Relaxed structures: Cd2HgS2Te

In Cd2HgS2Te, every Cd atom was replaced by Mg, Mn or Zn. Each began in the structure of Cd2HgS2Te, and the atoms and the lattice relaxed within its symmetry.

Cd2HgS2Te (Imm2), relaxed in PBEsol (VASP):
{"group": "Imm2", "cell": {"a": 4.295, "b": 12.875, "c": 6.045}, "sites": [["Cd", "4d", 0, 0.3202, 0.9813], ["Hg", "2a", 0, 0, 0.0357], ["S", "4d", 0, 0.1707, 0.254], ["Te", "2b", 0, 0.5, 0.2437]]}

Zn2HgS2Te (Imm2), relaxed in PBEsol (VASP):
{"group": "Imm2", "cell": {"a": 4.024, "b": 12.337, "c": 5.726}, "sites": [["Hg", "2a", 0, 0, 0.955], ["S", "4d", 0, 0.1808, 0.7357], ["Te", "2b", 0, 0.5, 0.7881], ["Zn", "4d", 0, 0.3163, 0.0177]]}

Mg2HgS2Te (Imm2), held on the lattice of Cd2HgS2Te, relaxed in PBEsol (VASP):
{"group": "Imm2", "cell": {"a": 4.296, "b": 12.878, "c": 6.043}, "sites": [["Hg", "2a", 0, 0, 0.9646], ["Mg", "4d", 0, 0.3154, 0.0224], ["S", "4d", 0, 0.1748, 0.7392], ["Te", "2b", 0, 0.5, 0.7622]]}
